Relaxed structures from a DFT study of InAs (F-43m) with Si on 3.12% of the As sites (5.6×10²⁰ cm⁻³); periodic array of neutral dopants, at the undoped r2SCAN+rVV10 lattice

They can include metastable forms, forms that only their symmetry keeps from distorting, and reference structures, such as a clean host or a free molecule. Many lattices were held, and may come from another functional.

A doped cell (31 As, 32 In and 1 Si atoms), relaxed in r2SCAN on the undoped crystal's lattice:
64
Lattice="12.1647 0 0 0 12.1647 0 0 0 12.1647" pbc="T T T"
In 6.086 0.003 0
In 0.002 6.085 0
In 3.042 9.127 -0.001
As 1.522 1.523 1.517
As 7.608 1.522 1.519
As 4.563 4.563 1.517
As 10.646 4.562 1.521
As 1.522 7.606 1.518
As 7.606 7.605 1.52
As 4.565 10.648 1.522
As 10.646 10.646 1.517
In 9.127 0.003 3.04
In 6.088 3.042 3.037
In 3.042 6.086 3.038
In 9.126 6.082 3.042
In 0.004 9.127 3.04
In 6.084 9.126 3.042
In 3.04 0.003 3.051
In 0.003 3.04 3.051
As 4.564 1.538 4.56
As 10.648 1.509 4.563
As 1.536 4.563 4.561
As 7.608 4.56 4.563
As 4.563 7.606 4.562
As 10.647 7.604 4.561
As 1.507 10.648 4.563
As 7.603 10.648 4.562
In 0.048 0.05 6.127
In 6.071 0.003 6.084
In 3.001 3 6.124
In 9.138 3.04 6.084
In 0.002 6.074 6.083
In 6.088 6.087 6.082
In 3.042 9.138 6.082
In 9.127 9.127 6.083
Si 1.526 1.526 7.599
As 7.604 1.521 7.602
As 4.564 4.564 7.586
As 10.648 4.562 7.615
As 1.523 7.607 7.602
As 7.607 7.606 7.603
As 4.563 10.645 7.618
As 10.65 10.649 7.588
In 2.999 0.047 9.076
In 9.139 0.004 9.122
In 0.049 2.999 9.076
In 6.072 3.04 9.122
In 3.041 6.073 9.122
In 9.126 6.084 9.122
In 0.002 9.137 9.122
In 6.086 9.124 9.122
As 4.563 1.506 10.642
As 10.651 1.536 10.64
As 1.508 4.562 10.644
As 7.602 4.563 10.641
As 4.563 7.603 10.642
As 10.646 7.607 10.643
As 1.538 10.649 10.64
As 7.607 10.648 10.641
In 0.003 0.002 12.151
In 3.043 3.041 12.151
In 9.127 3.041 12.161
In 6.084 6.083 12.163
In 9.125 9.127 12.162
